Relaxed structures: CsCdCl3

In CsCdCl3, a fraction x of the Cl atoms was replaced by Br. Every composition used one cell of 10 atoms with 6 of these sites, and the atoms and the lattice relaxed.

CsCdBrCl2 (P4/mmm), relaxed in LAK (VASP):
{"group": "P4/mmm", "cell": {"a": 5.318, "c": 5.569}, "sites": [["Br", "1c", 0.5, 0.5, 0], ["Cd", "1d", 0.5, 0.5, 0.5], ["Cl", "2e", 0, 0.5, 0.5], ["Cs", "1a", 0, 0, 0]]}

CsCdBr2Cl (P4/mmm), relaxed in r2SCAN (VASP):
{"group": "P4/mmm", "cell": {"a": 5.548, "c": 5.267}, "sites": [["Br", "2e", 0, 0.5, 0.5], ["Cd", "1d", 0.5, 0.5, 0.5], ["Cl", "1c", 0.5, 0.5, 0], ["Cs", "1a", 0, 0, 0]]}

CsCdBr2Cl (P4/mmm), relaxed in PBEsol (GPAW):
{"group": "P4/mmm", "cell": {"a": 5.481, "c": 5.2}, "sites": [["Br", "2e", 0, 0.5, 0.5], ["Cd", "1d", 0.5, 0.5, 0.5], ["Cl", "1c", 0.5, 0.5, 0], ["Cs", "1a", 0, 0, 0]]}

CsCdBr2Cl (P4/mmm), relaxed in LAK (VASP):
{"group": "P4/mmm", "cell": {"a": 5.598, "c": 5.304}, "sites": [["Br", "2e", 0, 0.5, 0.5], ["Cd", "1d", 0.5, 0.5, 0.5], ["Cl", "1c", 0.5, 0.5, 0], ["Cs", "1a", 0, 0, 0]]}

Cs2Cd2Br5Cl (I4/mmm), relaxed in PBEsol (GPAW):
{"group": "I4/mmm", "cell": {"a": 7.748, "c": 10.678}, "sites": [["Br", "2b", 0, 0, 0.5], ["Br", "8f", 0.25, 0.25, 0.25], ["Cd", "4e", 0, 0, 0.2439], ["Cl", "2a", 0, 0, 0], ["Cs", "4c", 0, 0.5, 0]]}

Cs2Cd2Br5Cl (I4/mmm), relaxed in LAK (VASP):
{"group": "I4/mmm", "cell": {"a": 7.921, "c": 10.892}, "sites": [["Br", "2b", 0, 0, 0.5], ["Br", "8f", 0.25, 0.25, 0.25], ["Cd", "4e", 0, 0, 0.2439], ["Cl", "2a", 0, 0, 0], ["Cs", "4c", 0, 0.5, 0]]}

CsCdBr3 (Pm-3m), relaxed in LAK (VASP):
{"group": "Pm-3m", "cell": {"a": 5.597}, "sites": [["Br", "3c", 0, 0.5, 0.5], ["Cd", "1b", 0.5, 0.5, 0.5], ["Cs", "1a", 0, 0, 0]]}
